Relaxed structures from a DFT study of Er on Cu's site in Cu2O (Pn-3m)

They can include metastable forms and reference structures, such as a clean host or a free molecule. Learned potentials proposed many of the starting structures, and made any amorphous part.

A periodic cell (Cu35ErO18, charge +2), relaxed in r2SCAN:
54
Lattice="0 -4.2466 -8.4931 -8.4931 0 4.2466 -4.2466 8.4931 0" pbc="T T T"
Er -4.246 3.447 -7.712
O -3.267 1.438 -7.5
Cu -2.182 0.233 -6.504
Cu -4.32 -2.103 -6.374
Cu -6.331 -0.038 -6.308
Cu -6.597 4.367 -6.283
Cu -4.242 1.414 -5.709
O -5.2 3.232 -5.681
O -1.191 -0.95 -5.465
O -9.443 3.289 -5.388
O -5.338 -1.128 -5.189
Cu -6.273 2.238 -4.458
Cu -4.236 4.186 -4.37
Cu -2.133 -2.065 -4.319
Cu -8.441 0.111 -4.261
Cu -10.309 2.067 -4.301
Cu -8.385 4.307 -4.261
Cu -2.162 2.059 -4.242
Cu -6.438 -2.139 -4.13
Cu -4.274 -0.179 -4.003
O -7.302 1.211 -3.292
O -7.34 5.351 -3.156
O -7.459 -3.244 -3.085
O -3.203 1.037 -3.104
Cu -8.53 -2.04 -2.161
Cu -6.386 0.06 -2.16
Cu -8.439 2.158 -2.186
Cu -4.326 6.347 -2.194
Cu -2.106 -0.032 -2.095
Cu -6.312 4.255 -2.08
Cu -8.495 6.362 -2.111
Cu -4.237 2.138 -2.045
Cu -10.413 4.43 -1.995
O -5.4 -1.092 -1.093
O -9.546 3.104 -1.047
O -5.286 3.201 -0.964
O -5.307 7.402 -1.023
Cu -6.556 6.248 -0.221
Cu -8.587 0.016 -0.076
Cu -4.342 0.006 -0.04
Cu -6.405 2.114 0.04
Cu -2.188 2.234 -0.005
Cu -4.246 4.371 0.04
Cu -10.701 6.334 -0.018
Cu -8.482 4.141 0.05
O -3.289 1.139 0.982
O -11.745 5.239 1.042
O -7.522 1.03 1.051
O -7.403 5.237 1.076
Cu -6.368 0.002 2.05
Cu -8.523 2.161 2.116
Cu -10.625 4.255 2.133
Cu -8.431 6.4 2.07
O -9.526 3.243 3.224

A periodic cell (Cu35ErO18), relaxed in r2SCAN:
54
Lattice="0 -4.2466 -8.4931 -8.4931 0 4.2466 -4.2466 8.4931 0" pbc="T T T"
Er -0.028 -4.168 -8.451
O -3.157 1.1 -7.438
Cu -4.218 -2.12 -6.421
Cu -2.147 -0.001 -6.377
Cu -4.214 2.091 -6.29
Cu -6.414 4.213 -6.255
O -5.24 -0.999 -5.402
O -1.121 -1.076 -5.303
O -9.524 3.255 -5.301
O -5.264 3.187 -5.234
Cu -6.257 -2.046 -4.291
Cu -8.523 0.017 -4.283
Cu -4.247 0.055 -4.284
Cu -2.145 -2.12 -4.207
Cu -10.513 2.131 -4.221
Cu -6.347 2.136 -4.205
Cu -2.131 2.098 -4.233
Cu -4.167 4.236 -4.211
Cu -8.429 4.261 -4.233
O -7.434 1.04 -3.221
O -3.238 1.099 -3.172
O -7.413 5.307 -3.125
O -7.197 -3.004 -3.036
Cu -6.361 0.014 -2.155
Cu -2.213 -0.045 -2.174
Cu -4.26 6.336 -2.187
Cu -4.236 -2.105 -2.106
Cu -8.465 2.06 -2.115
Cu -4.271 2.165 -2.108
Cu -10.496 4.26 -2.057
Cu -6.354 4.253 -2.071
Cu -8.395 -2.049 -2.019
O -5.444 7.291 -1.171
O -5.296 -1.019 -1.086
O -9.513 3.096 -1.039
O -5.296 3.206 -1.013
Cu -8.552 0.008 -0.022
Cu -4.257 0.009 0.022
Cu -6.382 2.11 -0.026
Cu -2.229 2.2 0
Cu -8.5 4.185 0.024
Cu -4.188 4.237 0.024
Cu -6.451 6.306 0.006
Cu -10.57 6.396 -0.025
O -7.448 1.045 1.007
O -3.155 1.018 1.085
O -11.6 5.337 1.05
O -7.513 5.287 1.099
Cu -8.476 2.172 2.048
Cu -6.301 0.054 2.064
Cu -10.583 4.259 2.125
Cu -6.39 4.259 2.103
Cu -8.502 6.398 2.165
O -9.56 3.164 3.175

A periodic cell (Cu35ErO18, charge +1, atomic moments summing to 0.9 μB), relaxed in r2SCAN:
54
Lattice="0 -4.2466 -8.4931 -8.4931 0 4.2466 -4.2466 8.4931 0" pbc="T T T"
Er -0.078 -4.15 -8.452
O -3.178 1.107 -7.46
Cu -4.204 -2.12 -6.405
Cu -2.145 0.035 -6.388
Cu -4.221 2.098 -6.318
Cu -6.397 4.227 -6.272
O -5.244 -1.013 -5.387
O -1.121 -1.05 -5.322
O -5.247 3.206 -5.269
O -9.539 3.254 -5.297
Cu -8.498 0.018 -4.256
Cu -4.243 0.048 -4.278
Cu -2.128 -2.115 -4.226
Cu -6.226 -2.022 -4.217
Cu -6.331 2.15 -4.238
Cu -2.127 2.108 -4.234
Cu -10.571 2.162 -4.237
Cu -4.162 4.249 -4.219
Cu -8.446 4.267 -4.225
O -7.411 1.069 -3.226
O -3.231 1.103 -3.175
O -7.388 5.3 -3.145
O -7.214 -3.016 -3.034
Cu -2.234 -0.087 -2.201
Cu -6.356 0.024 -2.151
Cu -4.278 6.297 -2.197
Cu -8.452 2.079 -2.12
Cu -4.275 2.153 -2.1
Cu -6.342 4.238 -2.083
Cu -8.471 6.372 -2.123
Cu -8.369 -2.011 -2.013
Cu -10.472 4.295 -2.04
O -5.444 7.279 -1.184
O -5.294 -1.035 -1.099
O -9.506 3.107 -1.038
O -5.311 3.179 -1.003
Cu -8.55 0.008 -0.016
Cu -4.24 -0.014 -0.001
Cu -6.394 2.103 0.009
Cu -2.217 2.186 0.014
Cu -8.497 4.2 0.027
Cu -4.211 4.234 0.01
Cu -6.474 6.274 -0.047
Cu -10.565 6.391 -0.019
O -7.468 1.042 1.046
O -3.159 1.012 1.078
O -11.582 5.319 1.062
O -7.5 5.292 1.109
Cu -6.349 0.037 2.097
Cu -8.494 2.172 2.067
Cu -10.574 4.228 2.134
Cu -6.385 4.255 2.116
Cu -8.514 6.394 2.161
O -9.548 3.157 3.214

A periodic cell (Cu35ErO18, charge +1, atomic moments summing to 0.9 μB), relaxed in r2SCAN:
54
Lattice="0 -4.2466 -8.4931 -8.4931 0 4.2466 -4.2466 8.4931 0" pbc="T T T"
O -3.288 0.819 -7.368
Cu -4.211 -2.126 -6.451
Cu -6.356 4.235 -6.396
Cu -2.102 -0.069 -6.271
Cu -6.439 0.067 -6.323
Cu -4.311 1.957 -6.342
O -5.258 -1.014 -5.374
O -5.349 3.11 -5.354
O -0.935 -1.002 -5.199
O -10.046 3.269 -5.228
Cu -4.294 4.26 -4.375
Cu -2.077 -2.141 -4.281
Cu -4.191 0.036 -4.276
Cu -8.7 4.26 -4.345
Cu -8.553 0.19 -4.184
Cu -6.405 2.135 -4.205
Cu -2.147 2.2 -4.18
Cu -6.261 -1.877 -4.071
Cu -10.65 1.881 -4.115
O -7.451 5.215 -3.353
O -7.448 -3.095 -3.26
O -7.448 1.134 -3.057
O -3.159 1.071 -3.126
Cu -4.197 -2.171 -2.259
Cu -6.474 4.159 -2.188
Cu -4.553 6.145 -2.228
Cu -8.436 -2.035 -2.113
Cu -2.136 -0.081 -2.096
Cu -6.301 0.026 -2.135
Cu -4.33 2.085 -2.099
Cu -10.668 4.352 -2.106
Cu -8.559 2.187 -2.046
O -5.158 -1.055 -1.165
O -5.514 3.062 -1.051
O -9.615 3.291 -1.02
O -5.307 7.346 -0.993
Cu -3.994 0.035 -0.187
Cu -2.053 2.272 -0.058
Cu -10.56 6.482 -0.059
Cu -4.416 4.121 -0.003
Cu -8.543 4.332 0.081
Cu -6.441 6.383 0.113
Cu -8.437 0.02 0.228
Cu -6.47 2.093 0.241
O -11.767 5.418 0.884
O -3.023 1.128 0.985
O -7.581 5.432 1.223
Cu -5.645 0.056 1.472
O -7.483 1.033 1.493
Cu -8.557 2.486 2.03
Cu -10.754 4.424 2.052
Cu -8.778 6.467 2.239
O -9.635 3.484 3.159
Er -7.784 0.033 3.461

A periodic cell (Cu35ErO18), relaxed in r2SCAN:
54
Lattice="0 -4.2466 -8.4931 -8.4931 0 4.2466 -4.2466 8.4931 0" pbc="T T T"
O -3.25 0.738 -7.335
Cu -4.171 -2.215 -6.51
Cu -6.354 4.174 -6.415
Cu -2.035 -0.118 -6.253
Cu -6.382 0.007 -6.328
Cu -4.292 1.873 -6.318
O -5.213 -1.111 -5.399
O -5.373 3.024 -5.363
O -0.864 -1.048 -5.189
O -10.093 3.211 -5.242
Cu -8.693 4.232 -4.468
Cu -4.293 4.17 -4.399
Cu -2.026 -2.196 -4.31
Cu -4.168 -0.041 -4.296
Cu -6.389 2.051 -4.171
Cu -6.207 -1.94 -4.052
Cu -8.503 0.201 -4.139
Cu -10.687 1.864 -4.096
O -7.404 5.117 -3.442
O -7.422 -3.161 -3.257
O -3.137 1.015 -3.16
O -7.388 1.069 -2.959
Cu -4.505 6.096 -2.257
Cu -8.383 6.211 -2.332
Cu -6.424 4.113 -2.238
Cu -8.415 -2.097 -2.128
Cu -6.216 -0.075 -2.106
Cu -2.086 -0.104 -2.12
Cu -4.306 2.028 -2.132
Cu -10.658 4.262 -2.117
Cu -8.497 2.132 -1.951
O -5.048 -1.177 -1.192
O -5.461 3.038 -1.082
O -9.575 3.272 -0.994
O -5.272 7.293 -1.026
Cu -3.923 -0.032 -0.211
Cu -1.946 2.269 -0.084
Cu -10.502 6.423 -0.069
Cu -4.357 4.062 -0.01
Cu -10.619 2.166 0.056
Cu -8.49 4.305 0.102
Cu -6.383 6.335 0.108
Cu -8.375 -0.006 0.229
Cu -6.458 2.108 0.23
O -11.762 5.358 0.816
O -2.923 1.101 0.916
O -7.517 5.403 1.24
Cu -5.66 0.034 1.403
O -7.486 1.059 1.5
Cu -10.74 4.43 2.026
Cu -8.55 2.499 2.071
Cu -8.743 6.501 2.18
O -9.599 3.568 3.166
Er -7.786 0.019 3.439

A periodic cell (Cu79ErO40, charge +2), relaxed in r2SCAN:
120
Lattice="4.2466 8.4931 8.4931 8.4931 -4.2466 8.4931 4.2466 8.4931 -8.4931" pbc="T T T"
Cu 4.259 8.418 -4.402
Cu 6.319 6.312 -4.205
Cu 6.361 10.556 -4.242
O 5.272 9.442 -3.243
O 5.297 5.235 -3.094
Cu 6.419 4.171 -2.093
Cu 8.479 6.344 -2.133
Cu 4.24 6.353 -2.076
Cu 6.343 8.437 -2.129
Cu 8.527 10.655 -2.055
Cu 6.423 12.712 -2.086
O 3.142 3.197 -1.08
O 7.441 7.423 -1.053
O 7.515 11.737 -0.954
Cu 2.099 2.118 -0.021
Cu 4.212 4.227 0.012
Cu 8.461 4.259 -0.034
Cu 6.363 6.358 -0.004
Cu 10.525 6.465 0.004
Cu 8.478 8.541 -0.014
Cu 6.422 10.645 0.051
Cu 8.52 12.905 0.06
Er 8.504 16.192 0.781
O 9.435 5.4 1.034
O 9.535 9.647 1.022
O 9.482 14.205 1.018
O 1.113 0.996 1.056
O 5.289 5.296 1.052
O 5.309 9.586 1.067
O 5.365 1.079 1.161
Cu 12.822 6.428 2.05
Cu 10.566 12.976 1.997
Cu 8.514 2.109 2.15
Cu 6.344 4.232 2.115
Cu 4.228 6.37 2.107
Cu 8.401 6.454 2.131
Cu 10.603 8.577 2.077
Cu 2.367 0.222 2.23
Cu 4.26 2.135 2.19
Cu 10.348 4.329 2.238
Cu 6.338 8.531 2.172
Cu 8.467 10.608 2.162
Cu 6.419 12.699 2.229
O 11.788 3.218 2.785
Cu 8.501 14.135 2.815
O 11.693 7.469 3.072
O 11.542 11.795 3.053
O 3.17 -1.111 3.244
O 3.158 3.188 3.224
O 7.418 3.18 3.178
O 7.391 7.487 3.265
O 7.395 11.561 3.319
Cu 10.692 2.248 4.013
Cu 8.533 4.241 4.184
Cu 10.67 6.39 4.151
Cu 12.76 8.454 4.206
Cu 10.588 10.682 4.188
Cu 12.666 12.745 4.175
Cu 4.242 -0.036 4.299
Cu 8.578 0.062 4.284
Cu 6.372 2.136 4.277
Cu 4.233 4.242 4.287
Cu 6.328 6.388 4.287
Cu 8.52 8.526 4.288
Cu 6.274 10.537 4.36
Cu 8.469 12.517 4.492
O 9.703 1.21 5.204
O 9.64 5.294 5.208
O 5.285 1.086 5.327
O 13.854 9.469 5.279
O 9.614 9.594 5.325
O 13.754 13.757 5.267
O 5.272 5.326 5.359
O 5.227 9.476 5.444
Cu 10.635 0.081 6.342
Cu 8.587 2.196 6.297
Cu 10.679 4.263 6.32
Cu 12.758 6.308 6.325
Cu 4.149 6.414 6.338
Cu 8.637 6.394 6.283
Cu 12.786 10.519 6.345
Cu 8.458 -2.081 6.413
Cu 6.361 0.039 6.388
Cu 6.391 4.283 6.387
Cu 6.441 8.478 6.396
Cu 10.69 8.504 6.351
Cu 8.497 10.61 6.396
Cu 14.826 12.729 6.358
O 7.492 3.201 7.393
O 11.674 3.204 7.44
O 11.763 7.43 7.4
O 7.622 7.47 7.381
O 11.739 11.581 7.422
O 7.415 -1.008 7.473
O 15.871 11.712 7.49
Cu 14.642 10.518 8.283
Cu 6.704 6.238 8.422
Cu 8.492 0.043 8.531
Cu 10.607 2.146 8.51
Cu 6.389 2.184 8.462
Cu 8.52 4.29 8.468
Cu 12.742 4.274 8.497
Cu 10.674 6.399 8.47
Cu 8.604 8.534 8.52
Cu 12.797 8.453 8.533
Cu 10.665 10.583 8.533
O 9.578 5.365 9.529
O 9.544 1.108 9.6
O 13.852 9.509 9.628
Cu 8.425 2.206 10.576
Cu 10.626 4.282 10.591
Cu 8.502 6.382 10.626
Cu 10.596 0.022 10.655
Cu 12.763 6.38 10.674
Cu 10.682 8.498 10.705
O 11.657 3.192 11.659
O 11.738 7.439 11.783
Cu 10.617 2.097 12.712
Cu 12.687 4.212 12.796
Cu 10.626 6.351 12.772

A periodic cell (Cu79ErO40), relaxed in r2SCAN:
120
Lattice="4.2466 8.4931 8.4931 8.4931 -4.2466 8.4931 4.2466 8.4931 -8.4931" pbc="T T T"
Cu 6.317 6.332 -4.214
Cu 6.347 10.588 -4.236
O 5.264 5.229 -3.182
O 5.229 9.583 -3.172
Cu 8.397 10.627 -2.197
Cu 6.385 4.218 -2.122
Cu 2.138 4.254 -2.087
Cu 4.237 6.358 -2.139
Cu 8.491 6.408 -2.122
Cu 6.309 8.507 -2.137
O 3.27 3.148 -1.13
O 7.403 7.468 -1.085
O 7.311 11.59 -1.066
Cu 4.313 4.235 -0.069
Cu 8.606 4.204 -0.056
Cu 10.664 6.533 -0.056
Cu 6.371 6.375 -0.015
Cu 8.487 8.523 -0.021
Cu 10.585 10.682 0.003
Cu 8.383 12.61 0.027
Cu 6.273 10.577 0.069
Cu 2.251 2.369 0.224
O 9.782 5.24 0.912
O 1.052 1.118 0.994
O 5.326 5.292 1.049
O 9.562 9.576 1.057
O 9.464 13.609 1.13
O 5.239 9.535 1.184
Cu 8.646 6.271 1.929
Cu 4.256 2.048 2.032
Cu 2.033 0.021 2.13
Cu 8.549 2.122 2.131
Cu 2.229 4.206 2.144
Cu 10.687 4.195 2.118
Cu 6.447 4.263 2.083
Cu 4.323 6.397 2.137
Cu 12.718 6.358 2.104
Cu 6.416 8.426 2.068
Cu 10.664 8.502 2.089
Cu 8.435 10.554 2.162
Cu 6.358 12.653 2.176
Cu 10.62 12.656 2.183
Cu 8.453 14.705 2.208
O 7.588 7.331 2.976
O 3.081 -1.08 3.18
O 3.236 3.071 3.178
O 11.679 3.114 3.222
O 7.544 3.259 3.172
O 11.672 7.403 3.194
O 11.839 11.738 3.198
O 7.336 11.539 3.276
Cu 8.752 8.421 3.964
Cu 6.371 2.231 4.149
Cu 4.164 0.032 4.165
Cu 4.291 4.213 4.171
Cu 6.46 6.424 4.166
Cu 12.778 8.481 4.21
Cu 10.781 10.642 4.219
Cu 8.456 0.072 4.312
Cu 10.595 2.116 4.323
Cu 12.691 4.235 4.269
Cu 8.534 4.324 4.311
Cu 10.586 6.392 4.305
Cu 8.446 12.641 4.258
Cu 12.859 12.801 4.294
Cu 4.351 8.525 4.426
Cu 6.266 10.602 4.49
O 5.219 1.186 5.131
O 5.312 5.359 5.191
O 9.676 9.534 5.157
O 13.851 9.572 5.239
O 9.517 1.102 5.416
O 9.453 5.457 5.436
O 13.891 13.845 5.399
Cu 7.032 8.498 5.577
O 5.213 9.575 5.736
Cu 8.537 10.544 6.245
Cu 8.391 -1.729 6.322
Cu 6.257 0.231 6.305
Cu 6.332 4.317 6.319
Cu 4.016 6.117 6.293
Cu 10.643 8.506 6.334
Cu 14.829 8.46 6.337
Cu 12.783 10.617 6.323
Cu 8.465 2.241 6.41
Cu 10.569 4.34 6.391
Cu 12.664 6.378 6.411
Cu 8.232 6.482 6.43
Cu 14.871 12.675 6.446
O 11.694 3.252 7.37
O 11.729 11.659 7.419
O 7.336 -0.702 7.455
O 7.376 3.304 7.45
O 11.607 7.439 7.483
O 6.982 7.506 7.479
O 15.993 11.611 7.487
Er 5.025 8.528 7.677
Cu 8.319 8.501 8.356
Cu 10.643 10.557 8.42
Cu 8.518 0.199 8.538
Cu 10.712 2.176 8.492
Cu 8.463 4.323 8.534
Cu 12.71 4.267 8.529
Cu 12.708 8.472 8.547
Cu 6.428 6.119 8.632
Cu 10.572 6.371 8.561
Cu 14.907 10.575 8.553
O 9.508 9.479 9.393
O 9.717 1.097 9.601
O 13.827 9.501 9.587
O 9.562 5.29 9.652
Cu 10.577 8.516 10.547
Cu 8.637 2.16 10.641
Cu 8.418 6.337 10.648
Cu 10.699 4.266 10.693
Cu 12.701 6.407 10.71
O 11.837 3.255 11.741
O 11.638 7.541 11.701
Cu 10.718 2.163 12.731
Cu 10.645 6.456 12.808

A periodic cell (Cu79ErO40, charge +1, atomic moments summing to 0.9 μB), relaxed in r2SCAN:
120
Lattice="4.2466 8.4931 8.4931 8.4931 -4.2466 8.4931 4.2466 8.4931 -8.4931" pbc="T T T"
Cu 6.328 6.344 -4.266
Cu 6.374 10.591 -4.309
O 5.279 5.233 -3.24
O 5.282 9.57 -3.234
Cu 6.393 4.228 -2.169
Cu 4.245 6.341 -2.186
Cu 6.357 8.514 -2.172
Cu 8.412 10.63 -2.213
Cu 2.131 4.256 -2.106
Cu 8.528 6.415 -2.119
O 3.268 3.156 -1.149
O 7.433 7.48 -1.096
O 7.316 11.601 -1.098
Cu 4.319 4.242 -0.091
Cu 8.58 4.205 -0.054
Cu 10.654 6.485 -0.066
Cu 6.4 6.377 -0.042
Cu 8.502 8.537 -0.025
Cu 6.281 10.564 0.02
Cu 10.584 10.666 0.006
Cu 8.382 12.608 0.01
Cu 2.245 2.345 0.175
O 9.727 5.252 0.937
O 1.062 1.11 0.972
O 5.343 5.299 1.017
O 5.253 9.523 1.142
O 9.567 9.571 1.078
O 9.437 13.628 1.117
Cu 4.289 2.076 2.005
Cu 8.622 6.297 1.974
Cu 2.062 0.055 2.134
Cu 8.541 2.129 2.132
Cu 2.21 4.223 2.1
Cu 10.651 4.195 2.117
Cu 6.446 4.273 2.077
Cu 12.718 6.328 2.098
Cu 4.335 6.394 2.114
Cu 6.419 8.455 2.08
Cu 10.656 8.469 2.093
Cu 8.436 10.558 2.166
Cu 10.614 12.683 2.162
Cu 8.412 14.712 2.19
O 7.578 7.378 3.024
O 3.253 3.112 3.129
O 3.116 -1.062 3.157
O 11.655 3.122 3.214
O 7.543 3.274 3.171
O 11.665 7.366 3.188
O 11.824 11.753 3.179
O 7.305 11.523 3.274
Cu 8.744 8.465 3.993
Cu 4.307 4.248 4.13
Cu 4.199 0.038 4.16
Cu 6.391 2.236 4.165
Cu 12.722 4.219 4.234
Cu 6.46 6.434 4.179
Cu 12.765 8.457 4.196
Cu 10.776 10.65 4.202
Cu 8.425 12.644 4.234
Cu 8.464 0.042 4.29
Cu 10.578 2.107 4.307
Cu 8.52 4.338 4.322
Cu 10.574 6.385 4.323
Cu 12.851 12.8 4.285
Cu 4.336 8.507 4.405
Cu 6.274 10.543 4.483
O 5.256 1.175 5.15
O 5.323 5.363 5.195
O 9.698 9.542 5.182
O 13.83 9.568 5.217
O 9.501 1.089 5.397
O 13.899 13.831 5.391
O 9.453 5.451 5.47
Cu 7.094 8.493 5.656
O 5.249 9.498 5.719
Cu 8.421 -1.789 6.274
Cu 6.284 0.191 6.31
Cu 6.339 4.309 6.322
Cu 4 6.119 6.261
Cu 12.701 6.358 6.34
Cu 10.684 8.484 6.321
Cu 14.818 8.469 6.316
Cu 8.562 10.555 6.257
Cu 12.78 10.623 6.308
Cu 8.467 2.237 6.404
Cu 10.568 4.319 6.41
Cu 14.852 12.654 6.449
Cu 8.235 6.437 6.493
O 7.358 -0.795 7.426
O 11.711 3.216 7.352
O 11.649 7.394 7.443
O 11.718 11.671 7.393
O 7.373 3.283 7.452
O 6.995 7.503 7.495
O 15.977 11.586 7.483
Er 5.022 8.497 7.677
Cu 8.321 8.499 8.383
Cu 10.652 10.555 8.396
Cu 8.501 0.155 8.507
Cu 10.703 2.16 8.472
Cu 12.729 4.229 8.509
Cu 8.467 4.306 8.528
Cu 10.611 6.338 8.53
Cu 12.703 8.457 8.515
Cu 14.876 10.55 8.54
Cu 6.44 6.081 8.616
O 9.532 9.476 9.386
O 9.671 1.099 9.568
O 9.573 5.287 9.628
O 13.794 9.485 9.584
Cu 10.584 8.484 10.534
Cu 8.625 2.166 10.636
Cu 8.452 6.364 10.618
Cu 10.705 4.259 10.67
Cu 12.705 6.377 10.678
Cu 14.804 8.378 10.666
O 11.832 3.237 11.721
O 11.649 7.507 11.68
Cu 10.705 2.154 12.713
Cu 10.667 6.42 12.795

A periodic cell (Cu35ErO18), relaxed in r2SCAN:
54
Lattice="0 -4.2466 -8.4931 -8.4931 0 4.2466 -4.2466 8.4931 0" pbc="T T T"
O -3.168 1.058 -7.434
Cu -4.227 -2.129 -6.423
Cu -2.143 -0.009 -6.362
Cu -4.233 2.059 -6.306
Cu -6.422 4.207 -6.3
O -5.243 -1.029 -5.37
O -1.114 -1.068 -5.28
O -9.556 3.218 -5.316
O -5.286 3.174 -5.272
Cu -6.276 -2.06 -4.259
Cu -8.51 0.011 -4.261
Cu -4.245 0.039 -4.27
Cu -8.471 4.24 -4.254
Cu -2.161 -2.13 -4.224
Cu -10.547 2.092 -4.235
Cu -6.357 2.122 -4.227
Cu -2.123 2.119 -4.245
Cu -4.199 4.225 -4.235
O -7.423 1.04 -3.207
O -3.236 1.12 -3.193
O -7.439 5.289 -3.164
O -7.245 -3.025 -3.037
Cu -2.223 -0.021 -2.183
Cu -4.268 6.319 -2.202
Cu -6.35 0.008 -2.148
Cu -8.459 2.072 -2.115
Cu -4.277 2.176 -2.131
Cu -10.514 4.249 -2.076
Cu -6.385 4.236 -2.105
Cu -8.49 6.367 -2.127
Cu -8.455 -2.07 -2.042
O -5.479 7.272 -1.211
O -5.294 -1.046 -1.09
O -9.504 3.119 -1.049
O -5.311 3.211 -1.042
Cu -8.537 0.018 -0.014
Cu -4.257 0.001 -0.001
Er -0.009 0.013 0.002
Cu -6.376 2.122 -0.029
Cu -2.198 2.175 -0.021
Cu -8.491 4.207 0.016
Cu -4.217 4.234 0.009
Cu -6.454 6.302 0.003
Cu -10.576 6.376 -0.028
O -7.442 1.066 1.015
O -11.619 5.311 1.029
O -3.171 1.029 1.059
O -7.489 5.275 1.113
Cu -6.308 0.041 2.049
Cu -8.483 2.184 2.052
Cu -6.368 4.244 2.118
Cu -10.587 4.255 2.11
Cu -8.505 6.374 2.165
O -9.555 3.186 3.177

A periodic cell (Cu35ErO18, charge +2), relaxed in r2SCAN:
54
Lattice="0 -4.2466 -8.4931 -8.4931 0 4.2466 -4.2466 8.4931 0" pbc="T T T"
O -3.223 0.859 -7.379
Cu -4.249 -2.142 -6.421
Cu -6.364 4.207 -6.357
Cu -2.072 -0.083 -6.289
Cu -6.444 0.07 -6.321
Cu -4.247 1.982 -6.335
O -5.278 -1.017 -5.363
O -5.305 3.112 -5.34
O -0.926 -1.056 -5.229
O -9.954 3.287 -5.247
Cu -2.06 -2.177 -4.285
Cu -4.181 0.015 -4.273
Cu -8.624 4.236 -4.304
Cu -4.255 4.238 -4.326
Cu -8.535 0.089 -4.194
Cu -10.558 1.871 -4.153
Cu -6.396 2.141 -4.22
Cu -6.248 -1.897 -4.056
O -7.419 5.22 -3.298
O -7.397 -3.152 -3.249
O -7.442 1.1 -3.114
O -3.168 1.06 -3.123
Cu -6.317 0.007 -2.153
Cu -6.43 4.15 -2.156
Cu -4.506 6.129 -2.215
Cu -8.431 6.316 -2.211
Cu -8.409 -2.1 -2.123
Cu -2.15 -0.093 -2.093
Cu -8.525 2.138 -2.059
Cu -4.318 2.073 -2.07
Cu -10.614 4.301 -2.09
O -5.201 -1.072 -1.148
O -5.48 3.058 -1.002
O -9.56 3.239 -1.007
O -5.285 7.348 -1.018
Cu -4.018 -0.012 -0.18
Cu -2.141 2.194 -0.025
Cu -4.358 4.111 0.035
Cu -10.559 6.427 -0.044
Cu -10.607 2.157 0.073
Cu -8.52 4.305 0.098
Cu -6.41 6.383 0.09
Cu -8.419 -0.016 0.173
Cu -6.48 2.082 0.241
O -3.112 1.058 1.04
O -11.707 5.362 0.951
O -7.556 5.442 1.204
Cu -5.682 -0.004 1.43
O -7.461 0.978 1.452
Cu -8.545 2.433 1.994
Cu -10.714 4.346 2.116
Cu -8.719 6.457 2.258
O -9.627 3.334 3.2
Er -7.731 -0.005 3.452

A periodic cell (Cu35ErO18, charge +2), relaxed in HSE06:
54
Lattice="0 -4.2466 -8.4931 -8.4931 0 4.2466 -4.2466 8.4931 0" pbc="T T T"
Er -4.244 3.449 -7.71
O -3.25 1.4 -7.5
Cu -2.158 0.199 -6.51
Cu -4.312 -2.079 -6.375
Cu -6.363 -0.038 -6.317
Cu -6.581 4.357 -6.332
Cu -4.244 1.438 -5.722
O -5.221 3.238 -5.651
O -1.168 -0.956 -5.442
O -9.434 3.288 -5.388
O -5.331 -1.087 -5.207
Cu -6.298 2.253 -4.431
Cu -4.252 4.222 -4.368
Cu -2.125 -2.061 -4.31
Cu -8.437 0.089 -4.261
Cu -10.354 2.095 -4.326
Cu -8.399 4.314 -4.258
Cu -6.42 -2.149 -4.17
Cu -2.145 2.072 -4.218
Cu -4.273 -0.156 -4.02
O -7.319 1.195 -3.288
O -7.349 5.356 -3.162
O -7.437 -3.227 -3.087
O -3.214 1.049 -3.117
Cu -8.519 -2.042 -2.151
Cu -6.387 0.053 -2.159
Cu -8.429 2.15 -2.172
Cu -4.305 6.345 -2.18
Cu -2.114 -0.012 -2.086
Cu -4.264 2.143 -2.06
Cu -6.32 4.252 -2.097
Cu -8.498 6.356 -2.111
Cu -10.437 4.387 -2.002
O -5.39 -1.095 -1.099
O -9.542 3.097 -1.046
O -5.301 3.207 -0.975
O -5.326 7.386 -1.03
Cu -6.547 6.256 -0.175
Cu -8.565 0.016 -0.061
Cu -4.342 0.01 -0.051
Cu -6.405 2.111 0.032
Cu -2.161 2.2 -0.005
Cu -8.488 4.146 0.04
Cu -4.245 4.363 0.023
Cu -10.681 6.341 -0.008
O -3.298 1.143 0.98
O -11.73 5.245 1.042
O -7.507 1.032 1.063
O -7.423 5.234 1.075
Cu -6.371 0.011 2.079
Cu -8.516 2.128 2.147
Cu -10.627 4.246 2.135
Cu -8.444 6.393 2.063
O -9.528 3.237 3.226

A periodic cell (Cu35ErO18, charge +1, net moment 1 μB), relaxed in HSE06:
54
Lattice="0 -4.2466 -8.4931 -8.4931 0 4.2466 -4.2466 8.4931 0" pbc="T T T"
O -3.293 0.825 -7.351
Cu -4.186 -2.121 -6.444
Cu -4.302 1.993 -6.353
Cu -6.334 4.243 -6.422
Cu -2.102 -0.064 -6.27
Cu -6.418 0.055 -6.327
O -5.242 -1.01 -5.369
O -5.357 3.115 -5.357
O -0.943 -1.016 -5.216
O -10.01 3.24 -5.194
Cu -4.301 4.239 -4.36
Cu -2.085 -2.142 -4.298
Cu -4.2 0.043 -4.259
Cu -8.671 4.234 -4.317
Cu -8.531 0.177 -4.179
Cu -6.417 2.136 -4.213
Cu -2.149 2.188 -4.192
Cu -6.265 -1.893 -4.113
Cu -10.695 1.903 -4.103
O -7.434 5.221 -3.344
O -7.417 -3.096 -3.249
O -7.444 1.132 -3.056
O -3.173 1.09 -3.128
Cu -8.431 6.315 -2.254
Cu -6.461 4.177 -2.176
Cu -4.5 6.179 -2.229
Cu -8.448 -2.059 -2.127
Cu -2.146 -0.059 -2.107
Cu -6.313 0.032 -2.107
Cu -4.329 2.113 -2.103
Cu -10.655 4.339 -2.097
Cu -8.542 2.182 -2.026
O -5.165 -1.07 -1.176
O -5.501 3.089 -1.048
O -9.605 3.278 -1.009
O -5.327 7.346 -1.029
Cu -4.028 0.036 -0.174
Cu -2.054 2.277 -0.059
Cu -10.571 6.464 -0.077
Cu -4.399 4.122 0.003
Cu -8.545 4.334 0.078
Cu -6.435 6.364 0.092
Cu -8.459 0.035 0.196
Cu -6.491 2.096 0.21
O -11.77 5.402 0.875
O -3.018 1.128 0.969
O -7.558 5.404 1.214
Cu -5.699 0.064 1.506
O -7.538 1.058 1.471
Cu -10.76 4.425 2.044
Cu -8.601 2.457 2.099
Cu -8.742 6.463 2.232
O -9.652 3.514 3.178
Er -7.785 0.025 3.467
